Relaxed structures: Ca6AgGa5

Films of Ca6AgGa5 with (010) faces were cut to different thicknesses. Each has the bulk's composition, and bare surfaces. Indices refer to the conventional cell of the ordered crystal (Cmmm). On the cubic axes of the simpler crystal in which Ga and Ag aren't told apart, (010) is of the type {110}. The in-plane lattice was held at the bulk's, and all atoms relaxed.

The (010) surface of Ca6AgGa5 (Cmmm), 7.7 Å film, relaxed in PBEsol:
12
Lattice="7.2546 0 0 0 5.1055 0 0 0 18.1644" pbc="T T F"
Ca 1.827 0 6.434
Ca 5.427 0 6.434
Ga 0 2.553 6.638
Ga 3.627 2.553 6.594
Ag 0 0 9.082
Ga 3.627 0 9.082
Ca 1.821 2.553 9.082
Ca 5.434 2.553 9.082
Ga 0 2.553 11.526
Ga 3.627 2.553 11.57
Ca 1.827 0 11.73
Ca 5.427 0 11.73

The (010) surface of Ca6AgGa5 (Cmmm), 7.7 Å film, relaxed in r2SCAN:
12
Lattice="7.2397 0 0 0 5.1935 0 0 0 18.1644" pbc="T T F"
Ca 1.826 0 6.414
Ca 5.414 0 6.414
Ga 3.62 2.597 6.533
Ga 0 2.597 6.591
Ag 0 0 9.082
Ga 3.62 0 9.082
Ca 1.823 2.597 9.082
Ca 5.417 2.597 9.082
Ga 0 2.597 11.574
Ga 3.62 2.597 11.631
Ca 1.826 0 11.75
Ca 5.414 0 11.75

The (010) surface of Ca6AgGa5 (Cmmm), 15.3 Å film, relaxed in r2SCAN:
24
Lattice="7.2397 0 0 0 5.1935 0 0 0 25.8301" pbc="T T F"
Ca 1.78 0 6.264
Ca 5.46 0 6.264
Ga 0 2.597 6.591
Ga 3.62 2.597 6.641
Ag 0 0 8.741
Ga 3.62 0 8.749
Ca 1.789 2.597 9.121
Ca 5.45 2.597 9.121
Ca 1.808 0 11.507
Ca 5.432 0 11.507
Ga 0 2.597 11.797
Ga 3.62 2.597 11.825
Ga 0 0 14.034
Ga 3.62 0 14.005
Ca 1.808 2.597 14.323
Ca 5.432 2.597 14.323
Ca 1.789 0 16.709
Ca 5.45 0 16.709
Ag 0 2.597 17.089
Ga 3.62 2.597 17.081
Ga 0 0 19.239
Ga 3.62 0 19.189
Ca 1.78 2.597 19.567
Ca 5.46 2.597 19.567

The (010) surface of Ca6AgGa5 (Cmmm), 23.0 Å film, relaxed in PBEsol:
36
Lattice="7.2546 0 0 0 5.1055 0 0 0 33.4958" pbc="T T F"
Ca 1.797 0 6.32
Ca 5.457 0 6.32
Ga 0 2.553 6.67
Ga 3.627 2.553 6.675
Ag 0 0 8.788
Ga 3.627 0 8.819
Ca 1.801 2.553 9.142
Ca 5.453 2.553 9.142
Ca 1.826 0 11.556
Ca 5.428 0 11.556
Ga 0 2.553 11.745
Ga 3.627 2.553 11.726
Ga 0 0 14.095
Ga 3.627 0 14.113
Ca 1.827 2.553 14.215
Ca 5.427 2.553 14.215
Ca 1.83 0 16.748
Ca 5.425 0 16.748
Ag 0 2.553 16.748
Ga 3.627 2.553 16.748
Ca 1.827 2.553 19.28
Ca 5.427 2.553 19.28
Ga 0 0 19.401
Ga 3.627 0 19.382
Ga 0 2.553 21.75
Ga 3.627 2.553 21.77
Ca 1.826 0 21.939
Ca 5.428 0 21.939
Ca 1.801 2.553 24.353
Ca 5.453 2.553 24.353
Ag 0 0 24.708
Ga 3.627 0 24.677
Ga 0 2.553 26.826
Ga 3.627 2.553 26.821
Ca 1.797 0 27.176
Ca 5.457 0 27.176

The (010) surface of Ca6AgGa5 (Cmmm), 23.0 Å film, relaxed in r2SCAN:
36
Lattice="7.2397 0 0 0 5.1935 0 0 0 33.4958" pbc="T T F"
Ca 1.794 0 6.196
Ca 5.446 0 6.196
Ga 0 2.597 6.491
Ga 3.62 2.597 6.481
Ag 0 0 8.708
Ga 3.62 0 8.722
Ca 1.804 2.597 9.013
Ca 5.435 2.597 9.013
Ca 1.824 0 11.486
Ca 5.415 0 11.486
Ga 0 2.597 11.642
Ga 3.62 2.597 11.633
Ga 0 0 14.08
Ga 3.62 0 14.084
Ca 1.826 2.597 14.17
Ca 5.414 2.597 14.17
Ca 1.832 0 16.748
Ca 5.408 0 16.748
Ag 0 2.597 16.748
Ga 3.62 2.597 16.748
Ca 1.826 2.597 19.326
Ca 5.414 2.597 19.326
Ga 0 0 19.415
Ga 3.62 0 19.412
Ga 0 2.597 21.854
Ga 3.62 2.597 21.863
Ca 1.824 0 22.01
Ca 5.415 0 22.01
Ca 1.804 2.597 24.483
Ca 5.435 2.597 24.483
Ag 0 0 24.788
Ga 3.62 0 24.774
Ga 0 2.597 27.005
Ga 3.62 2.597 27.015
Ca 1.794 0 27.3
Ca 5.446 0 27.3
